Relaxed structures: Pb6SSe2Te3

In Pb6SSe2Te3, one Te atom in 6 (site 2 of 3) was replaced by As, Sb or Bi. All runs used one cell of 24 atoms, in which the atoms and the lattice relaxed.

As substituting for Te (site 2 of 3) in Pb6SSe2Te3 (P1), 1 in 6, relaxed in PBEsol:
24
Lattice="-2.5191 -4.3647 7.1362 2.5308 -4.3521 -7.1244 8.9043 2.1578 7.1521" pbc="T T T"
Pb 2.585 -4.426 -1.791
Pb 6.423 -2.17 -1.468
Se 3.677 -2.187 -0.052
Te 0.005 -4.355 0.01
S 7.677 -4.351 0.079
Pb 5.182 -4.257 1.66
Pb 5.195 -0.155 1.654
Pb 1.388 -6.567 1.786
Pb 1.253 -2.137 1.839
Pb 8.773 -2.2 1.886
Te 6.225 -6.554 3.53
As 6.273 -2.197 3.518
Se 10.106 -4.372 3.578
Te 2.704 0.012 3.649
Se 10.103 -0.024 3.565
Te 2.658 -4.345 3.654
Pb 7.555 -0.117 5.232
Pb -0.013 -4.351 5.344
Pb 7.499 -4.269 5.261
Pb 4.075 -2.179 5.542
Te 8.811 -6.54 7.132
Se 1.243 -2.209 7.085
S 5.181 -4.351 7.204
Pb 6.367 -2.233 8.963

Sb substituting for Te (site 2 of 3) in Pb6SSe2Te3 (P1), 1 in 6, relaxed in PBEsol:
24
Lattice="-2.5279 -4.377 7.1625 2.546 -4.3748 -7.1547 8.9554 2.1633 7.1853" pbc="T T T"
Pb 2.57 -4.425 -1.837
Pb 6.471 -2.195 -1.479
Se 3.701 -6.579 -0.065
Se 3.71 -2.197 -0.068
Te 0.012 -4.368 0.014
S 7.747 -4.365 0.082
Pb 5.176 -4.358 1.583
Pb 1.376 -6.577 1.839
Pb 1.301 -2.17 1.859
Pb 8.883 -2.226 1.853
Te 6.276 -6.578 3.542
Sb 6.261 -2.212 3.535
Se 10.18 -4.4 3.582
Te 2.717 -4.36 3.678
Te 2.726 0.005 3.675
Pb 0.001 -4.381 5.324
Pb 7.586 -4.35 5.344
Pb 7.63 -0.063 5.309
Pb 4.021 -2.186 5.669
Te 8.951 -6.577 7.196
S 5.229 -4.377 7.238
Pb 2.647 -4.449 8.749
Pb 6.406 -2.241 8.991
Se 7.624 -4.398 10.742

Bi substituting for Te (site 2 of 3) in Pb6SSe2Te3 (P1), 1 in 6, relaxed in PBEsol:
24
Lattice="-2.5125 -4.3725 7.1844 2.5559 -4.3957 -7.1829 8.962 2.1471 7.2196" pbc="T T T"
Pb 2.582 -4.459 -1.855
Pb 6.474 -2.221 -1.485
Se 3.693 -6.593 -0.082
Se 3.741 -2.204 -0.091
Te 0.059 -8.739 -0.002
Te 0.046 -4.359 -0.004
S 7.809 -4.366 0.061
Pb 5.166 -4.438 1.55
Pb 1.344 -6.576 1.899
Pb 8.93 -2.315 1.865
Pb 1.285 -2.178 1.889
Te 6.326 -6.592 3.542
Bi 6.243 -2.222 3.536
Te 2.783 -4.344 3.677
Te 2.752 0.012 3.676
Pb 0.028 -4.437 5.322
Pb 7.565 -4.387 5.42
Pb 7.584 -0.056 5.403
Pb 3.992 -2.202 5.764
S 5.276 -4.38 7.241
Pb 2.629 -4.421 8.75
Pb 6.445 -2.298 9.045
Se 7.676 -4.408 10.773
Se 7.681 -0.037 10.761
